Crystal record: Cu12AlZnBi2 (P-6m2)

This crystal was derived from Cu6AlBi (P-6m2; itself made from Mn3Sn by substitution) by replacing 50% of the Al by Zn in an ordered pattern.

PBEsol: plane-wave DFT, gave the structure
SevenNet-l3i5: machine-learned potential, relaxed for itself

Computing times, on virtual CPUs of a shared Intel Xeon (Granite Rapids) server
Method | k-points | One run
PBEsol | 7×7×4 | 4.8 min on 1 CPU
r2SCAN | 7×7×4 | 2.2 min on 1 CPU
SevenNet-l3i5 | n/a | 1.4 s on 1 CPU
One run is the wall time to compute the 16-atom cell from scratch, at fixed geometry with those k-points, plus any analysis of its bands, orbitals and charges, which differs between methods.

The density of states is a broadened average over interpolated bands, and can be 20% or more from the value at the Fermi level itself. The k-mesh alone can make changes of about 3% in the density of states, so its trend here is hardly resolved.

The crystal is hexagonal (P-6m2). Its primitive cell in extended XYZ format, in Å:
16
Lattice="5.4924 0 0 -2.7462 4.7565 0 0 0 8.3845" pbc="T T T"
Zn 0 3.171 2.096
Al 0 3.171 6.288
Cu 2.746 3.344 2.096
Cu 2.746 3.345 6.288
Cu 1.223 0.706 2.096
Cu 1.223 0.706 6.288
Cu 4.27 0.706 2.096
Cu 4.27 0.706 6.288
Cu 0 1.596 8.383
Cu 0 1.596 4.194
Cu 1.364 3.959 8.383
Cu 1.364 3.959 4.194
Cu -1.364 3.959 8.383
Cu -1.364 3.959 4.194
Bi 2.746 1.586 0.007
Bi 2.746 1.586 4.185

At 0 K, SevenNet-l3i5 finds it unstable, with imaginary vibration in a supercell of 64 atoms (down to 25i cm⁻¹). In PBEsol it is unstable against its elements.

Property | Method and value
Formation energy (eV/atom) | PBEsol gives 0.094, SevenNet-l3i5 gives 0.095
Volume per atom (Å³) | PBEsol gives 13.69, SevenNet-l3i5 gives 14.44
Bulk modulus (GPa) | SevenNet-l3i5 gives 90
Density of states within 0.4 eV of E_F (states/eV per atom) | PBEsol gives 0.32

It has no band gap in PBEsol.